Relaxed structures: Hf2TaPt9

In Hf2TaPt9, one Hf atom in 4 was replaced by Ti, Zr or Mo. All runs used one cell of 24 atoms, in which the atoms and the lattice relaxed.

Hf2TaPt9 (P4/mmm), relaxed in r2SCAN:
{"group": "P4/mmm", "cell": {"a": 3.99, "c": 12.019}, "sites": [["Hf", "2g", 0, 0, 0.3336], ["Pt", "1c", 0.5, 0.5, 0], ["Pt", "2e", 0, 0.5, 0.5], ["Pt", "2h", 0.5, 0.5, 0.3315], ["Pt", "4i", 0, 0.5, 0.1633], ["Ta", "1a", 0, 0, 0]]}

Hf2TaPt9 (P4/mmm), relaxed in PBEsol:
{"group": "P4/mmm", "cell": {"a": 3.97, "c": 11.952}, "sites": [["Hf", "2g", 0, 0, 0.3336], ["Pt", "1c", 0.5, 0.5, 0], ["Pt", "2e", 0, 0.5, 0.5], ["Pt", "2h", 0.5, 0.5, 0.3316], ["Pt", "4i", 0, 0.5, 0.1633], ["Ta", "1a", 0, 0, 0]]}

Ti substituting for Hf in Hf2TaPt9 (P4/mmm), 1 in 4, spin-polarized, relaxed in r2SCAN:
{"group": "I4mm", "cell": {"a": 5.629, "c": 23.927}, "sites": [["Hf", "2a", 0, 0, 0.3326], ["Hf", "2a", 0, 0, 0.667], ["Hf", "2a", 0, 0, 0.8317], ["Pt", "4b", 0, 0.5, 0.0003], ["Pt", "4b", 0, 0.5, 0.1656], ["Pt", "4b", 0, 0.5, 0.3341], ["Pt", "8c", 0.2485, 0.2485, 0.082], ["Pt", "8c", 0.2485, 0.2485, 0.2493], ["Pt", "8c", 0.2499, 0.2499, 0.9186], ["Ta", "2a", 0, 0, 0.0004], ["Ta", "2a", 0, 0, 0.5016], ["Ti", "2a", 0, 0, 0.1671]]}

Ti substituting for Hf in Hf2TaPt9 (P4/mmm), 1 in 4, spin-polarized, relaxed in PBEsol:
{"group": "I4mm", "cell": {"a": 5.599, "c": 23.802}, "sites": [["Hf", "2a", 0, 0, 0.3327], ["Hf", "2a", 0, 0, 0.6669], ["Hf", "2a", 0, 0, 0.832], ["Pt", "4b", 0, 0.5, 0.0005], ["Pt", "4b", 0, 0.5, 0.1657], ["Pt", "4b", 0, 0.5, 0.3338], ["Pt", "8c", 0.2479, 0.2479, 0.0823], ["Pt", "8c", 0.2481, 0.2481, 0.249], ["Pt", "8c", 0.25, 0.25, 0.9185], ["Ta", "2a", 0, 0, 0.0003], ["Ta", "2a", 0, 0, 0.5014], ["Ti", "2a", 0, 0, 0.1674]]}

Zr substituting for Hf in Hf2TaPt9 (P4/mmm), 1 in 4, relaxed in r2SCAN:
{"group": "I4mm", "cell": {"a": 5.647, "c": 24.046}, "sites": [["Hf", "2a", 0, 0, 0.3331], ["Hf", "2a", 0, 0, 0.6668], ["Hf", "2a", 0, 0, 0.8333], ["Pt", "4b", 0, 0.5, 0.1658], ["Pt", "4b", 0, 0.5, 0.3344], ["Pt", "4b", 0, 0.5, 0.4999], ["Pt", "8c", 0.2496, 0.2496, 0.7503], ["Pt", "8c", 0.2496, 0.2496, 0.5813], ["Pt", "8c", 0.2499, 0.2499, 0.9184], ["Ta", "2a", 0, 0, 0.0001], ["Ta", "2a", 0, 0, 0.4998], ["Zr", "2a", 0, 0, 0.1668]]}

Zr substituting for Hf in Hf2TaPt9 (P4/mmm), 1 in 4, relaxed in PBEsol:
{"group": "I4mm", "cell": {"a": 5.619, "c": 23.906}, "sites": [["Hf", "2a", 0, 0, 0.3331], ["Hf", "2a", 0, 0, 0.6668], ["Hf", "2a", 0, 0, 0.8333], ["Pt", "4b", 0, 0.5, 0.1658], ["Pt", "4b", 0, 0.5, 0.3343], ["Pt", "4b", 0, 0.5, 0.4999], ["Pt", "8c", 0.2497, 0.2497, 0.7502], ["Pt", "8c", 0.2497, 0.2497, 0.5814], ["Pt", "8c", 0.2499, 0.2499, 0.9184], ["Ta", "2a", 0, 0, 0.0002], ["Ta", "2a", 0, 0, 0.4998], ["Zr", "2a", 0, 0, 0.1668]]}

Mo substituting for Hf in Hf2TaPt9 (P4/mmm), 1 in 4, spin-polarized, relaxed in r2SCAN:
{"group": "I4mm", "cell": {"a": 5.644, "c": 23.928}, "sites": [["Hf", "2a", 0, 0, 0.3326], ["Hf", "2a", 0, 0, 0.6675], ["Hf", "2a", 0, 0, 0.8316], ["Mo", "2a", 0, 0, 0.1661], ["Pt", "4b", 0, 0.5, 0.1656], ["Pt", "4b", 0, 0.5, 0.3347], ["Pt", "4b", 0, 0.5, 0.4998], ["Pt", "8c", 0.2498, 0.2498, 0.9189], ["Pt", "8c", 0.2498, 0.2498, 0.5807], ["Pt", "8c", 0.25, 0.25, 0.7503], ["Ta", "2a", 0, 0, 0.0002], ["Ta", "2a", 0, 0, 0.5023]]}

Mo substituting for Hf in Hf2TaPt9 (P4/mmm), 1 in 4, spin-polarized, relaxed in PBEsol:
{"group": "I4mm", "cell": {"a": 5.61, "c": 23.803}, "sites": [["Hf", "2a", 0, 0, 0.3327], ["Hf", "2a", 0, 0, 0.6672], ["Hf", "2a", 0, 0, 0.832], ["Mo", "2a", 0, 0, 0.1664], ["Pt", "4b", 0, 0.5, 0.0002], ["Pt", "4b", 0, 0.5, 0.1657], ["Pt", "4b", 0, 0.5, 0.3343], ["Pt", "8c", 0.249, 0.249, 0.0814], ["Pt", "8c", 0.2492, 0.2492, 0.2498], ["Pt", "8c", 0.2498, 0.2498, 0.9187], ["Ta", "2a", 0, 0, 0.0002], ["Ta", "2a", 0, 0, 0.5019]]}
